Relaxed structures: SnSi5C3Ge3

In SnSi5C3Ge3, every Sn atom was replaced by Ta or Pb. Each began in the structure of SnSi5C3Ge3, and the atoms and the lattice relaxed within its symmetry.

SnSi5C3Ge3 (Cm), relaxed in r2SCAN (VASP):
{"group": "Cm", "cell": {"a": 19.714, "b": 3.137, "c": 6.177, "beta": 93.95}, "sites": [["C", "2a", 0.0453, 0.5, 0.8622], ["C", "2a", 0.2817, 0.5, 0.4531], ["C", "2a", 0.4117, 0.5, 0.8111], ["Ge", "2a", 0.1168, 0, 0.3664], ["Ge", "2a", 0.2047, 0, 0.8785], ["Ge", "2a", 0.4388, 0, 0.3194], ["Si", "2a", 0.0442, 0.5, 0.5495], ["Si", "2a", 0.0901, 0, 0.9718], ["Si", "2a", 0.2352, 0, 0.5111], ["Si", "2a", 0.375, 0.5, 0.535], ["Si", "2a", 0.4504, 0, 0.9118], ["Sn", "2a", 0.3059, 0.5, 0.0802]]}

SnSi5C3Ge3 (Cm), relaxed in PBEsol (VASP):
{"group": "Cm", "cell": {"a": 19.831, "b": 3.091, "c": 6.19, "beta": 93.63}, "sites": [["C", "2a", 0.0444, 0.5, 0.8634], ["C", "2a", 0.2823, 0.5, 0.4516], ["C", "2a", 0.4098, 0.5, 0.8139], ["Ge", "2a", 0.1178, 0, 0.364], ["Ge", "2a", 0.2041, 0, 0.8767], ["Ge", "2a", 0.4389, 0, 0.3176], ["Si", "2a", 0.0433, 0.5, 0.5526], ["Si", "2a", 0.0894, 0, 0.9726], ["Si", "2a", 0.2351, 0, 0.5075], ["Si", "2a", 0.3741, 0.5, 0.5372], ["Si", "2a", 0.4504, 0, 0.9127], ["Sn", "2a", 0.3104, 0.5, 0.0801]]}

TaSi5C3Ge3 (Cm), relaxed in PBEsol (VASP):
{"group": "Cm", "cell": {"a": 19.171, "b": 3.116, "c": 6.02, "beta": 90.88}, "sites": [["C", "2a", 0.0401, 0.5, 0.1326], ["C", "2a", 0.2903, 0.5, 0.58], ["C", "2a", 0.3966, 0.5, 0.1424], ["Ge", "2a", 0.1205, 0, 0.6519], ["Ge", "2a", 0.2106, 0, 0.1336], ["Ge", "2a", 0.4453, 0, 0.653], ["Si", "2a", 0.0491, 0.5, 0.447], ["Si", "2a", 0.0883, 0, 0.0401], ["Si", "2a", 0.2392, 0, 0.5382], ["Si", "2a", 0.3755, 0.5, 0.4443], ["Si", "2a", 0.4421, 0, 0.0546], ["Ta", "2a", 0.3024, 0.5, 0.9323]]}

PbSi5C3Ge3 (Cm), unstable to distortion according to a learned potential, relaxed in r2SCAN (VASP):
{"group": "Cm", "cell": {"a": 20.014, "b": 3.14, "c": 6.205, "beta": 93.56}, "sites": [["C", "2a", 0.0443, 0.5, 0.8629], ["C", "2a", 0.2833, 0.5, 0.4718], ["C", "2a", 0.414, 0.5, 0.8072], ["Ge", "2a", 0.1178, 0, 0.3663], ["Ge", "2a", 0.1983, 0, 0.8702], ["Ge", "2a", 0.4411, 0, 0.3221], ["Pb", "2a", 0.306, 0.5, 0.067], ["Si", "2a", 0.0452, 0.5, 0.5506], ["Si", "2a", 0.0874, 0, 0.9737], ["Si", "2a", 0.2364, 0, 0.5138], ["Si", "2a", 0.3755, 0.5, 0.5357], ["Si", "2a", 0.4508, 0, 0.9086]]}

PbSi5C3Ge3 (Cm), unstable to distortion according to a learned potential, relaxed in PBEsol (VASP):
{"group": "Cm", "cell": {"a": 20.109, "b": 3.105, "c": 6.201, "beta": 93.38}, "sites": [["C", "2a", 0.0436, 0.5, 0.8653], ["C", "2a", 0.2837, 0.5, 0.4695], ["C", "2a", 0.4129, 0.5, 0.8076], ["Ge", "2a", 0.1189, 0, 0.3663], ["Ge", "2a", 0.1978, 0, 0.8698], ["Ge", "2a", 0.4414, 0, 0.3191], ["Pb", "2a", 0.3085, 0.5, 0.0663], ["Si", "2a", 0.0443, 0.5, 0.5544], ["Si", "2a", 0.0868, 0, 0.9761], ["Si", "2a", 0.2365, 0, 0.511], ["Si", "2a", 0.375, 0.5, 0.5351], ["Si", "2a", 0.4507, 0, 0.9096]]}
